Orthorhombic CdCoTa2O7 from first principles

The starting structure is that of Cd2Nb2O7 (Ima2), with the Cd on one of its sites replaced by Co, and Nb replaced by Ta.

VASP relaxed the atoms and the lattice in PBE+U, with PBE PAW potentials (O, Co, Cd, Ta_pv), a 520 eV cutoff, Gaussian smearing of 0.05 eV, U = 3.32 eV on Co d and 4×4×4 k-points along the computed cell's own vectors. r2SCAN was run once at that geometry, with no U, from the same starting spins. The spins are collinear and spin–orbit coupling is left out, so no moment has an orbital part. An atom's moment is the part within a sphere round it, so the atoms' moments needn't add up to the cell's. In a test, such moments on V to Ni lay typically 0.2 to 0.4 μB from measured ordered moments. In a test, a search of spin orders like the one below ended with antiparallel spins for three in four known antiferromagnets, and with parallel ones for seven in eight ferromagnets.

Computing times, on virtual CPUs of a shared Intel Xeon server
Method | k-points | Work | Runs | Total CPU time
PBE+U (VASP) | 4×4×4 | 1 cell of 22 atoms, relaxed | 5 | 2.8 h
r2SCAN (VASP) | 4×4×4 | 1 cell of 22 atoms, fixed geometry | 1 | 76 min
A total includes any relaxation, mostly from another method's geometry, and further runs for band edges, spin states, other properties or references, whose cells and meshes can differ.

The PBE+U formation energy is against the pure elements, each relaxed by the same method but with no U on Co. It includes the fitted corrections of Wang et al. (2021) that the Materials Project uses: −0.687 eV for each O and −1.638 eV for each Co. In a test on known compounds, such values lay typically 0.05 eV per atom from measured enthalpies, and over 0.18 in one case of ten. It doesn't show whether the crystal is stable against other compounds.

The crystal is orthorhombic (Ima2). Its 22-atom cell in extended XYZ format, in Å:
22
Lattice="-3.6779 5.2125 3.7163 3.6779 -5.2125 3.7163 3.6779 5.2125 -3.7163" pbc="T T T"
O 3.254 -1.248 1.574
O 1.839 4.046 -0.164
O 1.839 4.497 3.789
O 1.839 -1.898 3.8
O 4.101 3.965 -2.142
O -0.414 3.862 2.42
O 0.414 6.563 2.42
O 1.839 1.166 3.552
O -0.414 1.35 6.136
O 1.839 7.11 0.084
O 4.101 1.248 1.574
O 4.092 3.862 2.42
O -0.424 1.248 1.574
O 1.839 0.715 0.073
Co 0 0 3.265
Co 3.678 0 3.265
Cd 1.839 2.673 1.745
Cd 1.839 2.539 5.461
Ta 1.839 7.802 1.853
Ta 0 0 0.022
Ta 3.678 0 0.022
Ta 1.839 -2.59 5.569

Spin moments in μB, in the same order of atoms:
PBE+U: −0.03 0.00 0.00 0.00 0.03 0.00 0.00 0.00 0.00 0.00 −0.03 0.00 0.03 0.00 2.75 −2.75 0.00 0.00 0.00 0.00 0.00 0.00
r2SCAN: −0.04 0.00 0.00 0.00 0.04 0.00 0.00 0.00 0.00 0.00 −0.04 0.00 0.04 0.00 2.71 −2.71 0.00 0.00 0.00 0.00 0.00 0.00

Net spin moment of the 22-atom cell: PBE+U gives 0.00 μB, r2SCAN gives 0.00 μB
Formation energy: PBE+U gives −2.587 eV/atom
Volume: PBE+U gives 12.95 Å³ per atom

In PBE+U the state given has antiparallel spins that cancel, and a gap at the computed k-points. Its spins started with sizes of 4 μB on Co. The crystal was first relaxed from a start with parallel spins, and one other pattern of signs was then tried at that geometry. That lay 5 meV per atom of Co below the first state, so it was relaxed in its turn and is the one given. The first had parallel spins, with a net moment of 6.00 μB for this cell. So small a difference leaves the true order open. The relaxation kept the symmetry of the atoms and their starting spins. Any distortions of under 0.02 Å were then averaged out.